Crystal record: TaNbCo4 (P63mc)

The starting structure is that of TaCo2 (P6_3/mmc), with 1/2 of the Ta replaced by Nb in one ordered arrangement.

The geometry is from PBEsol (VASP, 450 eV cutoff) under symmetry constraints. Single-point runs followed with LDA (GPAW). Values from r2SCAN (VASP) and BEEF-vdW (VASP) follow a separate relaxation.

Computing times, on virtual CPUs of a shared AMD EPYC server
Method | k-points | One run
PBEsol (VASP) | 8×8×5 | not given
LDA (GPAW) | 8×8×5 | 3.8 min on 8 CPUs
BEEF-vdW (VASP) | 8×8×5 | not given
r2SCAN (VASP) | 8×8×5 | not given
One run is the wall time to compute the 12-atom cell from scratch, at fixed geometry with those k-points, plus any analysis of its bands, orbitals and charges, which differs between methods.

BEEF-vdW is a GGA with nonlocal correlation for dispersion forces, fitted with surface chemistry in mind. The density of states is a broadened average over interpolated bands, and can be 20% or more from the value at the Fermi level itself. The spins were started parallel.

data_TaNbCo4
_symmetry_space_group_name_H-M 'P63mc'
_symmetry_Int_Tables_number 186
_cell_length_a 4.696
_cell_length_b 4.696
_cell_length_c 7.654
_cell_angle_alpha 90
_cell_angle_beta 90
_cell_angle_gamma 120
loop_
_atom_site_label
_atom_site_fract_x
_atom_site_fract_y
_atom_site_fract_z
Co1 0.3357 0.1678 0.2498
Co2 0 0 0.4991
Nb1 0.3333 0.6667 0.0665
Ta1 0.3333 0.6667 0.435

Method | Formation energy (eV/atom) | Spin moment per atom (μB) | Volume per atom (Å³) | Density of states within 0.4 eV of E_F (states/eV per atom)
PBEsol | −0.228 | 0.09 | 12.18 | 1.45
r2SCAN | n/a | 1.22 | n/a | 1.18
LDA | n/a | 0.00 | n/a | 1.46
BEEF-vdW | n/a | 0.41 | n/a | 1.49

It has no band gap in PBEsol, and the states at the Fermi level are mainly Co d. In Quantum ESPRESSO, PBEsol converged to another spin state.